Relaxed structures: Au

In pure Au, a fraction x of the Au atoms was replaced by Pd. Every composition used one cell of 8 atoms, and the atoms and the lattice relaxed.

Pd5Au3 (I4/mmm), relaxed in WC (Quantum ESPRESSO):
{"group": "I4/mmm", "cell": {"a": 5.593, "c": 7.966}, "sites": [["Au", "2a", 0, 0, 0], ["Au", "4c", 0, 0.5, 0], ["Pd", "2b", 0, 0, 0.5], ["Pd", "8f", 0.25, 0.25, 0.25]]}
